Computed properties of K3NaTe2O6 (P-3)

This crystal was built from K2TeO3 (P-3) by replacing 25% of the K by Na in an ordered pattern.

We optimised the atoms and lattice with plane-wave PBEsol in VASP, keeping the symmetry. We then ran the hybrid HSE06@PBE (GPAW) on the result. For comparison we relaxed it with SCAN (VASP).

Computing times, on virtual CPUs of a shared server
Method | k-points | One run
PBEsol (VASP) | 5×5×4 | not given
SCAN (VASP) | 5×5×4 | not given
HSE06@PBE (GPAW) | 3×3×2 | 2.1 min on 4 CPUs
One run is the wall time to compute the 12-atom cell from scratch, at fixed geometry with those k-points, plus any analysis of its bands, orbitals and charges, which differs between methods.

The HSE06@PBE k-mesh misses a band edge, which was reached by a step of 0.09 eV along the PBEsol bands. Spin-orbit coupling is left out of the properties listed below, though the crystal holds Te. In PBEsol, the conduction edge lies off the points of symmetry and was only roughly located, which at times puts the electron mass 10% or more off.

The crystal is trigonal (P-3). Its primitive cell in extended XYZ format, in Å:
12
Lattice="6.1095 0 0 -3.0548 5.291 0 0 0 6.7167" pbc="T T T"
O 4.686 1.43 5.103
O 1.95 0.517 5.103
O 2.528 3.343 5.103
O -1.632 3.861 1.614
O 0.527 1.948 1.614
O 1.104 4.774 1.614
Na 0 0 0
K 0 3.527 4.092
K 0 0 3.358
K 3.055 1.764 2.625
Te 3.055 1.764 5.981
Te 0 3.527 0.736

Property | PBEsol | HSE06@PBE | SCAN
Band gap (eV) | 3.46 | 4.76 | 3.85
Formation energy (eV/atom) | −1.543 | n/a | −1.674
Volume per atom (Å³) | 18.09 | n/a | 18.09
Mean static permittivity | 8.8 | n/a | n/a
Bulk modulus (GPa) | 27 | n/a | n/a
Harmonic-mean electron mass (m_e) | 1.175 | n/a | 1.174

In PBEsol the gap is indirect; the valence edge is mainly O p; the conduction edge is mainly O p and Te p.

At 0 K, PBEsol finds no imaginary vibration at the zone centre. Its PBEsol energy of mixing from K2TeO3 and Na2TeO3 in the P-3 structure is +7 meV/atom.